Relaxed structures: WMo7N8

One point defect at a time was put into WMo7N8: N vacancy (site 3 of 4); Mo vacancy (site 1 of 5); Mo vacancy (site 5 of 5). The perfect cell has 32 atoms. Its lattice was held, and the atoms relaxed.

WMo7N8 (Pmm2), relaxed in PBEsol:
{"group": "Pmm2", "cell": {"a": 2.83, "b": 11.319, "c": 4.913}, "sites": [["Mo", "1a", 0, 0, 0.0008], ["Mo", "1b", 0, 0.5, 0.9998], ["Mo", "1d", 0.5, 0.5, 0.5], ["Mo", "2g", 0, 0.2506, 0.9998], ["Mo", "2h", 0.5, 0.2513, 0.5005], ["N", "2g", 0, 0.1192, 0.6647], ["N", "2g", 0, 0.3789, 0.3328], ["N", "2h", 0.5, 0.1206, 0.1689], ["N", "2h", 0.5, 0.3791, 0.8334], ["W", "1c", 0.5, 0, 0.4991]]}

WMo7N8 (Pmm2), relaxed in r2SCAN+rVV10:
{"group": "Pmm2", "cell": {"a": 2.838, "b": 11.397, "c": 4.924}, "sites": [["Mo", "1a", 0, 0, 0.0008], ["Mo", "1b", 0, 0.5, 0.9999], ["Mo", "1d", 0.5, 0.5, 0.5], ["Mo", "2g", 0, 0.2507, 0.9994], ["Mo", "2h", 0.5, 0.2514, 0.501], ["N", "2g", 0, 0.118, 0.6643], ["N", "2g", 0, 0.3795, 0.3329], ["N", "2h", 0.5, 0.1197, 0.1691], ["N", "2h", 0.5, 0.3799, 0.8335], ["W", "1c", 0.5, 0, 0.4988]]}

A neutral N vacancy (site 3 of 4) in WMo7N8 (Pmm2), 32-atom cell, relaxed in r2SCAN:
31
Lattice="-5.6874 0 0 2.8437 0 4.9339 0 11.4128 0" pbc="T T T"
Mo 0 2.878 0.003
Mo -2.844 8.541 0.017
Mo 0 8.551 0.024
N -4.258 4.33 0.825
N -1.43 4.33 0.825
N -4.278 7.079 0.811
N -1.41 7.079 0.811
N -2.844 1.363 1.657
N 0 1.359 1.668
N -2.844 10.066 1.656
N 0 10.081 1.658
Mo -4.263 8.534 2.446
Mo -1.425 8.534 2.446
W -1.423 0.006 2.475
W 1.423 0.006 2.475
Mo -1.397 2.884 2.48
Mo 1.397 2.884 2.48
Mo -4.262 5.684 2.465
Mo -1.425 5.684 2.465
N -2.844 4.329 3.283
N 0 7.026 3.288
N -2.844 7.096 3.308
N -1.415 1.376 4.095
N 1.415 1.376 4.095
N -1.422 10.055 4.098
N 1.422 10.055 4.098
Mo -2.844 0.014 4.93
Mo 0 0.005 4.929
Mo 0 2.871 4.908
Mo -2.844 5.702 4.933
Mo 0 5.681 4.931

A neutral N vacancy (site 3 of 4) in WMo7N8 (Pmm2), 32-atom cell, relaxed in PBEsol:
31
Lattice="-5.6596 0 0 2.8298 0 4.9129 0 11.3188 0" pbc="T T T"
Mo -2.83 2.834 0.001
Mo -2.83 5.64 0
Mo 0 5.657 0.001
Mo -2.83 8.477 0.005
Mo 0 8.484 0.006
N -4.238 4.288 0.822
N -1.422 4.288 0.822
N -4.254 7.035 0.81
N -1.405 7.035 0.81
N -2.83 1.364 1.648
N -2.83 9.959 1.647
N 0 9.974 1.647
N 0 1.369 1.657
W -1.414 0.004 2.463
W 1.414 0.004 2.463
Mo -1.413 2.848 2.459
Mo 1.413 2.848 2.459
Mo -4.241 5.642 2.453
Mo -1.418 5.642 2.453
Mo -4.244 8.468 2.451
Mo -1.415 8.468 2.451
N -2.83 4.288 3.27
N -2.83 7.04 3.29
N 0 6.974 3.275
N -1.408 1.384 4.079
N 1.408 1.384 4.079
N -1.414 9.957 4.082
N 1.414 9.957 4.082
Mo -2.83 0.011 4.91
Mo 0 0.003 4.907
Mo -2.83 2.851 4.911

A neutral Mo vacancy (site 1 of 5) in WMo7N8 (Pmm2), 32-atom cell, relaxed in r2SCAN:
{"group": "Amm2", "cell": {"a": 11.413, "b": 5.687, "c": 9.868}, "sites": [["Mo", "2a", 0, 0, 0.4988], ["Mo", "2a", 0, 0, 0.9998], ["Mo", "2b", 0.5, 0, 0.5015], ["Mo", "4c", 0.2527, 0, 0.4947], ["Mo", "4c", 0.2675, 0, 0.9983], ["Mo", "4e", 0.5, 0.2483, 0.7488], ["Mo", "8f", 0.2534, 0.2431, 0.2534], ["N", "4c", 0.1164, 0, 0.1686], ["N", "4c", 0.1197, 0, 0.6678], ["N", "4c", 0.3759, 0, 0.8322], ["N", "4c", 0.3848, 0, 0.3336], ["N", "8f", 0.1177, 0.2496, 0.4154], ["N", "8f", 0.3749, 0.2486, 0.5836], ["W", "4d", 0, 0.2492, 0.2511]]}

A neutral Mo vacancy (site 1 of 5) in WMo7N8 (Pmm2), 32-atom cell, relaxed in PBEsol:
{"group": "Amm2", "cell": {"a": 11.319, "b": 5.66, "c": 9.826}, "sites": [["Mo", "2a", 0, 0, 0.4989], ["Mo", "2a", 0, 0, 0.9997], ["Mo", "2b", 0.5, 0, 0.5015], ["Mo", "4c", 0.2524, 0, 0.4978], ["Mo", "4c", 0.2655, 0, 0.9993], ["Mo", "4e", 0.5, 0.2481, 0.7491], ["Mo", "8f", 0.2531, 0.2472, 0.2513], ["N", "4c", 0.1181, 0, 0.168], ["N", "4c", 0.12, 0, 0.6675], ["N", "4c", 0.3763, 0, 0.8329], ["N", "4c", 0.3833, 0, 0.3336], ["N", "8f", 0.1193, 0.2499, 0.4156], ["N", "8f", 0.376, 0.2492, 0.5835], ["W", "4d", 0, 0.2492, 0.2509]]}

A neutral Mo vacancy (site 5 of 5) in WMo7N8 (Pmm2), 32-atom cell, relaxed in r2SCAN:
31
Lattice="-5.6874 0 0 2.8437 0 4.9339 0 11.4128 0" pbc="T T T"
Mo -2.824 0.023 0.006
Mo -0.02 0.023 0.006
Mo -2.844 8.551 0.005
Mo 0.001 8.551 0.005
N -4.266 4.323 0.81
N -1.422 4.294 0.822
N -4.266 7.057 0.826
N -1.422 7.053 0.822
N -2.831 1.358 1.646
N -0.013 1.358 1.646
N -2.847 10.092 1.659
N 0.003 10.092 1.659
W -1.422 0.026 2.453
W 1.422 0.093 2.473
Mo -1.422 2.876 2.474
Mo 1.422 5.608 2.467
Mo -1.422 5.684 2.492
Mo -4.266 8.538 2.46
Mo -1.422 8.547 2.46
N -2.834 4.323 3.297
N -0.01 4.323 3.297
N -2.846 7.064 3.291
N 0.003 7.064 3.291
N -1.422 1.383 4.099
N 1.422 1.369 4.115
N -1.422 10.071 4.1
N 1.422 10.072 4.096
Mo -2.831 2.866 4.929
Mo -0.013 2.866 4.929
Mo -2.823 5.682 4.923
Mo -0.021 5.682 4.923

A neutral Mo vacancy (site 5 of 5) in WMo7N8 (Pmm2), 32-atom cell, relaxed in PBEsol:
31
Lattice="-5.6596 0 0 2.8298 0 4.9129 0 11.3188 0" pbc="T T T"
Mo -2.81 0.019 0.007
Mo -0.02 0.019 0.007
Mo -2.828 8.482 0.004
Mo -0.002 8.482 0.004
N -4.245 4.28 0.805
N -1.415 4.258 0.82
N -4.245 7.014 0.822
N -1.415 7.008 0.819
N -2.818 1.36 1.637
N -0.012 1.36 1.637
N -2.833 9.99 1.65
N 0.003 9.99 1.65
W -1.415 0.023 2.442
W 1.415 0.09 2.461
Mo -1.415 2.849 2.462
Mo -4.245 5.564 2.455
Mo -1.415 5.639 2.481
Mo -4.245 8.469 2.454
Mo -1.415 8.476 2.451
N -2.821 4.28 3.283
N -0.009 4.28 3.283
N -2.833 7.017 3.277
N 0.003 7.017 3.277
N -1.415 1.383 4.084
N 1.415 1.37 4.097
N -1.415 9.972 4.085
N 1.415 9.973 4.08
Mo -2.825 2.838 4.909
Mo -0.005 2.838 4.909
Mo -2.809 5.638 4.902
Mo -0.021 5.638 4.902

A neutral Mo vacancy (site 5 of 5) in WMo7N8 (Pmm2), 32-atom cell, relaxed in r2SCAN+rVV10:
31
Lattice="-5.6752 0 0 2.8376 0 4.9236 0 11.3973 0" pbc="T T T"
Mo -2.818 0.023 0.006
Mo -0.02 0.023 0.006
Mo -5.654 2.861 0
Mo -2.859 2.861 0
Mo -2.84 8.54 0.005
Mo 0.002 8.54 0.005
N -4.256 4.313 0.814
N -1.419 4.29 0.818
N -4.256 7.048 0.825
N -1.419 7.045 0.82
N -2.828 1.361 1.643
N -0.01 1.361 1.643
N -2.841 10.076 1.656
N 0.004 10.076 1.656
W -1.419 0.027 2.448
W 1.419 0.094 2.469
Mo -1.419 2.87 2.457
Mo 1.419 5.6 2.463
Mo -1.419 5.676 2.486
Mo -4.256 8.528 2.457
Mo -1.419 8.536 2.456
N -2.828 4.312 3.288
N -0.009 4.312 3.288
N -2.84 7.055 3.284
N 0.003 7.055 3.284
N -1.419 1.381 4.089
N 1.419 1.373 4.106
N -1.419 10.056 4.092
N 1.419 10.056 4.087
Mo -2.817 5.674 4.912
Mo -0.021 5.674 4.912
